Relaxed structures: Pt3Te5Se

One point defect at a time was put into Pt3Te5Se: Se-on-Te antisite (site 1 of 3); Pt-on-Te antisite (site 1 of 3); Te vacancy (site 2 of 3). The perfect cell has 36 atoms. Its lattice was held, and the atoms relaxed.

Pt3Te5Se (R3), relaxed in PBE (VASP):
{"group": "R3", "cell": {"a": 6.995, "c": 16.109}, "sites": [["Pt", "9b", 0.001, 0.3286, 0.9991], ["Se", "3a", 0, 0, 0.9224], ["Te", "3a", 0, 0, 0.2467], ["Te", "3a", 0, 0, 0.5811], ["Te", "9b", 0.0052, 0.6706, 0.4175]]}

A neutral Se-on-Te antisite (site 1 of 3) in Pt3Te5Se (R3), 36-atom cell, relaxed in PBE (VASP):
{"group": "R3", "cell": {"a": 13.989, "c": 16.109}, "sites": [["Pt", "9b", 0.0004, 0.8358, 0.3319], ["Pt", "9b", 0.002, 0.3338, 0.6659], ["Pt", "9b", 0.0028, 0.8368, 0.6662], ["Pt", "9b", 0.1661, 0.6701, 0.665], ["Se", "3a", 0, 0, 0.2559], ["Se", "3a", 0, 0, 0.5896], ["Se", "9b", 0.0022, 0.4998, 0.2557], ["Te", "3a", 0, 0, 0.9143], ["Te", "9b", 0.0028, 0.1665, 0.0834], ["Te", "9b", 0.003, 0.6692, 0.4155], ["Te", "9b", 0.1652, 0.4984, 0.0842], ["Te", "9b", 0.1664, 0.8328, 0.9129], ["Te", "9b", 0.1675, 0.3354, 0.2475], ["Te", "9b", 0.1681, 0.0029, 0.752]]}

A neutral Pt-on-Te antisite (site 1 of 3) in Pt3Te5Se (R3), 36-atom cell, relaxed in PBE (VASP):
{"group": "R3", "cell": {"a": 13.989, "c": 16.109}, "sites": [["Pt", "3a", 0, 0, 0.5559], ["Pt", "9b", 0.0006, 0.3352, 0.3324], ["Pt", "9b", 0.003, 0.8358, 0.6583], ["Pt", "9b", 0.1633, 0.1627, 0.3394], ["Pt", "9b", 0.1648, 0.6689, 0.6646], ["Se", "3a", 0, 0, 0.2637], ["Se", "9b", 0.0013, 0.5033, 0.252], ["Te", "3a", 0, 0, 0.9135], ["Te", "9b", 0.0012, 0.1549, 0.4346], ["Te", "9b", 0.0018, 0.168, 0.0818], ["Te", "9b", 0.003, 0.6687, 0.4179], ["Te", "9b", 0.0042, 0.5023, 0.9156], ["Te", "9b", 0.163, 0.0033, 0.7414], ["Te", "9b", 0.1687, 0.3386, 0.9176]]}

A neutral Te vacancy (site 2 of 3) in Pt3Te5Se (R3), 36-atom cell, relaxed in PBE (VASP):
{"group": "R3", "cell": {"a": 13.989, "c": 16.109}, "sites": [["Pt", "9b", 0.0002, 0.836, 0.8325], ["Pt", "9b", 0.0045, 0.3341, 0.1652], ["Pt", "9b", 0.1618, 0.6685, 0.1679], ["Pt", "9b", 0.165, 0.6667, 0.833], ["Se", "3a", 0, 0, 0.7546], ["Se", "9b", 0.1625, 0.8271, 0.0888], ["Te", "3a", 0, 0, 0.0809], ["Te", "9b", 0.0009, 0.1665, 0.2512], ["Te", "9b", 0.0013, 0.161, 0.5793], ["Te", "9b", 0.0028, 0.6599, 0.5876], ["Te", "9b", 0.0038, 0.502, 0.0818], ["Te", "9b", 0.1636, 0.4965, 0.5832], ["Te", "9b", 0.1657, 0.3338, 0.7476]]}
